Relaxed structures: TiCoAl

Films of TiCoAl with (10-10) faces were cut to different thicknesses. Each has the bulk's composition, and bare surfaces. Indices refer to the conventional cell of the ordered crystal (P-62m). The in-plane lattice was held at the bulk's, and all atoms relaxed.

TiCoAl (P-62m), spin-polarized, relaxed in r2SCAN:
{"group": "P-62m", "cell": {"a": 6.888, "c": 2.978}, "sites": [["Al", "3g", 0, 0.7299, 0.5], ["Co", "1a", 0, 0, 0], ["Co", "2d", "1/3", "2/3", 0.5], ["Ti", "3f", 0, 0.3951, 0]]}

The (10-10) surface of TiCoAl (P-62m), 8.0 Å film, spin-polarized, relaxed in r2SCAN:
12
Lattice="2.9755 0 0 0 6.8952 0 0 0 18.9701" pbc="T T F"
Al 1.488 5.4 6.199
Ti 0 0.781 6.722
Co 0 3.48 6.703
Al 1.488 2.438 8.281
Co 1.488 6.872 8.431
Ti 0 4.752 8.621
Ti 0 1.305 10.349
Co 1.488 3.425 10.539
Al 1.488 5.886 10.689
Ti 0 4.229 12.248
Co 0 0.033 12.267
Al 1.488 1.952 12.771

The (10-10) surface of TiCoAl (P-62m), 8.0 Å film, spin-polarized, relaxed in PBEsol:
12
Lattice="2.9167 0 0 0 6.8928 0 0 0 18.9701" pbc="T T F"
Al 1.458 5.399 6.156
Ti 0 0.776 6.735
Co 0 3.493 6.734
Al 1.458 2.425 8.311
Co 1.458 6.878 8.424
Ti 0 4.746 8.587
Ti 0 1.299 10.383
Co 1.458 3.432 10.547
Al 1.458 5.871 10.659
Co 0 0.046 12.237
Ti 0 4.222 12.235
Al 1.458 1.952 12.814

The (10-10) surface of TiCoAl (P-62m), 13.9 Å film, spin-polarized, relaxed in r2SCAN:
21
Lattice="2.9755 0 0 0 6.8952 0 0 0 24.9402" pbc="T T F"
Co 0 3.207 6.27
Al 1.488 5.148 6.504
Ti 0 0.675 6.771
Al 1.488 2.625 8.054
Co 1.488 0.033 8.476
Ti 0 4.837 8.943
Ti 0 1.446 10.099
Co 1.488 3.504 10.471
Al 1.488 6.041 10.881
Co 0 0.071 12.47
Al 1.488 1.919 12.47
Ti 0 4.217 12.47
Al 1.488 6.041 14.06
Co 1.488 3.504 14.469
Ti 0 1.446 14.841
Ti 0 4.837 15.998
Co 1.488 0.033 16.464
Al 1.488 2.625 16.886
Ti 0 0.675 18.169
Al 1.488 5.148 18.436
Co 0 3.207 18.671

The (10-10) surface of TiCoAl (P-62m), 13.9 Å film, spin-polarized, relaxed in PBEsol:
21
Lattice="2.9167 0 0 0 6.8928 0 0 0 24.9402" pbc="T T F"
Al 1.458 5.418 6.188
Ti 0 0.79 6.733
Co 0 3.524 6.709
Al 1.458 2.486 8.249
Co 1.458 0.011 8.44
Ti 0 4.775 8.663
Ti 0 1.305 10.197
Co 1.458 3.408 10.491
Al 1.458 5.879 10.781
Al 1.458 1.875 12.47
Ti 0 4.186 12.47
Co 0 6.854 12.47
Al 1.458 5.879 14.159
Co 1.458 3.408 14.449
Ti 0 1.305 14.743
Ti 0 4.775 16.278
Co 1.458 0.011 16.501
Al 1.458 2.486 16.691
Ti 0 0.79 18.207
Co 0 3.524 18.231
Al 1.458 5.418 18.753

The (10-10) surface of TiCoAl (P-62m), 19.9 Å film, spin-polarized, relaxed in r2SCAN:
30
Lattice="2.9755 0 0 0 6.8952 0 0 0 30.9104" pbc="T T F"
Al 1.488 5.319 6.332
Co 0 3.397 6.596
Ti 0 0.751 6.749
Al 1.488 2.479 8.201
Co 1.488 6.878 8.441
Ti 0 4.724 8.759
Ti 0 1.356 10.198
Co 1.488 3.424 10.475
Al 1.488 5.911 10.795
Co 0 0.015 12.392
Al 1.488 1.887 12.522
Ti 0 4.2 12.491
Al 1.488 6.043 14.056
Co 1.488 3.506 14.466
Ti 0 1.415 14.873
Ti 0 4.863 16.038
Co 1.488 0.059 16.444
Al 1.488 2.595 16.855
Ti 0 0.752 18.419
Al 1.488 5.335 18.389
Co 0 3.462 18.518
Al 1.488 2.463 20.115
Co 1.488 6.871 20.435
Ti 0 4.803 20.713
Ti 0 1.277 22.151
Co 1.488 3.431 22.47
Al 1.488 5.927 22.709
Ti 0 4.199 24.162
Co 0 6.844 24.314
Al 1.488 1.871 24.578

The (10-10) surface of TiCoAl (P-62m), 19.9 Å film, spin-polarized, relaxed in PBEsol:
30
Lattice="2.9167 0 0 0 6.8928 0 0 0 30.9104" pbc="T T F"
Al 1.458 5.401 6.162
Ti 0 0.775 6.727
Co 0 3.505 6.705
Al 1.458 2.46 8.256
Co 1.458 6.88 8.418
Ti 0 4.757 8.627
Ti 0 1.31 10.229
Co 1.458 3.39 10.501
Al 1.458 5.849 10.74
Co 0 6.879 12.365
Al 1.458 1.881 12.534
Ti 0 4.192 12.481
Al 1.458 6.02 14.059
Co 1.458 3.487 14.471
Ti 0 1.393 14.877
Ti 0 4.839 16.033
Co 1.458 0.041 16.439
Al 1.458 2.573 16.851
Ti 0 0.746 18.429
Al 1.458 5.327 18.376
Co 0 3.433 18.545
Al 1.458 2.402 20.17
Co 1.458 6.836 20.41
Ti 0 4.756 20.681
Ti 0 1.311 22.284
Co 1.458 3.434 22.492
Al 1.458 5.906 22.655
Co 0 0.059 24.206
Ti 0 4.222 24.184
Al 1.458 1.955 24.748
